Relaxed structures: Ni7GaAs2

Biaxial strain was applied to Ni7GaAs2 in the (001) plane. Positive strain is tensile. Indices refer to the conventional cell of the ordered crystal (I4/mmm). The atoms and the rest of the lattice relaxed, so that the only stress is the imposed one.

Ni7GaAs2 (I4/mmm), -1% biaxial strain in the (001) plane, relaxed in r2SCAN (VASP):
{"group": "I4/mmm", "cell": {"a": 3.597, "c": 18.922}, "sites": [["As", "4e", 0, 0, 0.1697], ["Ga", "2b", 0, 0, 0.5], ["Ni", "2a", 0, 0, 0], ["Ni", "4d", 0, 0.5, 0.25], ["Ni", "8g", 0, 0.5, 0.0918]]}

Ni7GaAs2 (I4/mmm), -1% biaxial strain in the (001) plane, relaxed in PBEsol (VASP):
{"group": "I4/mmm", "cell": {"a": 3.577, "c": 18.96}, "sites": [["As", "4e", 0, 0, 0.1697], ["Ga", "2b", 0, 0, 0.5], ["Ni", "2a", 0, 0, 0], ["Ni", "4d", 0, 0.5, 0.25], ["Ni", "8g", 0, 0.5, 0.0918]]}

Ni7GaAs2 (I4/mmm), +1% biaxial strain in the (001) plane, relaxed in r2SCAN (VASP):
{"group": "I4/mmm", "cell": {"a": 3.67, "c": 18.405}, "sites": [["As", "4e", 0, 0, 0.1695], ["Ga", "2b", 0, 0, 0.5], ["Ni", "2a", 0, 0, 0], ["Ni", "4d", 0, 0.5, 0.25], ["Ni", "8g", 0, 0.5, 0.0921]]}

Ni7GaAs2 (I4/mmm), +1% biaxial strain in the (001) plane, relaxed in PBEsol (VASP):
{"group": "I4/mmm", "cell": {"a": 3.65, "c": 18.429}, "sites": [["As", "4e", 0, 0, 0.1697], ["Ga", "2b", 0, 0, 0.5], ["Ni", "2a", 0, 0, 0], ["Ni", "4d", 0, 0.5, 0.25], ["Ni", "8g", 0, 0.5, 0.0922]]}

Ni7GaAs2 (I4/mmm), +2% biaxial strain in the (001) plane, relaxed in r2SCAN (VASP):
{"group": "I4/mmm", "cell": {"a": 3.706, "c": 18.125}, "sites": [["As", "4e", 0, 0, 0.1695], ["Ga", "2b", 0, 0, 0.5], ["Ni", "2a", 0, 0, 0], ["Ni", "4d", 0, 0.5, 0.25], ["Ni", "8g", 0, 0.5, 0.0924]]}

Ni7GaAs2 (I4/mmm), +2% biaxial strain in the (001) plane, relaxed in PBEsol (VASP):
{"group": "I4/mmm", "cell": {"a": 3.686, "c": 18.132}, "sites": [["As", "4e", 0, 0, 0.1698], ["Ga", "2b", 0, 0, 0.5], ["Ni", "2a", 0, 0, 0], ["Ni", "4d", 0, 0.5, 0.25], ["Ni", "8g", 0, 0.5, 0.0926]]}

Ni7GaAs2 (I4/mmm), +2% biaxial strain in the (001) plane, other dimensions held, relaxed in r2SCAN (VASP):
{"group": "I4/mmm", "cell": {"a": 3.706, "c": 18.673}, "sites": [["As", "4e", 0, 0, 0.1694], ["Ga", "2b", 0, 0, 0.5], ["Ni", "2a", 0, 0, 0], ["Ni", "4d", 0, 0.5, 0.25], ["Ni", "8g", 0, 0.5, 0.0918]]}

Ni7GaAs2 (I4/mmm), +2% biaxial strain in the (001) plane, other dimensions held, relaxed in PBEsol (VASP):
{"group": "I4/mmm", "cell": {"a": 3.686, "c": 18.699}, "sites": [["As", "4e", 0, 0, 0.1696], ["Ga", "2b", 0, 0, 0.5], ["Ni", "2a", 0, 0, 0], ["Ni", "4d", 0, 0.5, 0.25], ["Ni", "8g", 0, 0.5, 0.092]]}
